Relaxed structures: PbAl2ZrO6

In PbAl2ZrO6, every Zr atom was replaced by Ti or Hf. Each began in the structure of PbAl2ZrO6, and the atoms and the lattice relaxed within its symmetry.

PbAl2TiO6 (I-42m), unstable to distortion according to a learned potential, relaxed in PBEsol (GPAW):
{"group": "I-42m", "cell": {"a": 5.227, "c": 7.385}, "sites": [["Al", "4d", 0, 0.5, 0.25], ["O", "4c", 0, 0.5, 0], ["O", "8i", 0.1724, 0.1724, 0.793], ["Pb", "2b", 0, 0, 0.5], ["Ti", "2a", 0, 0, 0]]}
